Relaxed structures: CuZnAl4

Films of CuZnAl4 with (100) faces were cut to different thicknesses. Each has the bulk's composition, and bare surfaces. The in-plane lattice was held at the bulk's, and all atoms relaxed.

The (100) surface of CuZnAl4 (I422), 6.2 Å film, relaxed in PBE (VASP):
12
Lattice="4.9256 0 0 0 6.1779 0 0 0 17.9931" pbc="T T F"
Al 1.014 0.939 6.735
Al 3.912 5.238 6.735
Zn 2.463 3.089 7.006
Cu 0 3.089 7.543
Al 3.633 1.097 8.467
Al 1.293 5.08 8.467
Al 1.17 1.991 9.526
Al 3.756 4.186 9.526
Cu 2.463 0 10.45
Zn 0 0 10.987
Al 3.476 2.15 11.258
Al 1.449 4.028 11.258

The (100) surface of CuZnAl4 (I422), 9.3 Å film, relaxed in PBE (VASP):
18
Lattice="4.9256 0 0 0 6.1779 0 0 0 21.0819" pbc="T T F"
Al 1.03 0.905 6.858
Zn 2.463 3.089 6.922
Al 3.896 5.273 6.858
Cu 0 3.089 7.54
Al 3.586 1.181 8.504
Al 1.339 4.997 8.504
Al 1.247 2.157 9.58
Al 3.678 4.021 9.58
Zn 0 0 10.541
Cu 2.463 0 10.541
Al 3.678 2.157 11.502
Al 1.247 4.021 11.502
Al 1.339 1.181 12.578
Al 3.586 4.997 12.578
Cu 0 3.089 13.542
Al 3.896 0.905 14.223
Zn 2.463 3.089 14.16
Al 1.03 5.273 14.223

The (100) surface of CuZnAl4 (I422), 12.4 Å film, relaxed in PBE (VASP):
24
Lattice="4.9256 0 0 0 6.1779 0 0 0 24.1707" pbc="T T F"
Al 1.017 0.921 6.726
Al 3.908 5.257 6.726
Zn 2.463 3.089 6.935
Cu 0 3.089 7.504
Al 3.599 1.114 8.447
Al 1.327 5.064 8.447
Al 1.252 2.142 9.519
Al 3.673 4.036 9.519
Zn 0 0 10.531
Cu 2.463 0 10.57
Al 3.696 2.15 11.464
Al 1.229 4.027 11.464
Al 1.233 0.938 12.707
Al 3.692 5.239 12.707
Cu 0 3.089 13.601
Zn 2.463 3.089 13.64
Al 3.715 0.947 14.652
Al 1.211 5.23 14.652
Al 1.136 1.975 15.724
Al 3.789 4.203 15.724
Cu 2.463 0 16.666
Zn 0 0 17.236
Al 3.48 2.168 17.444
Al 1.445 4.01 17.444
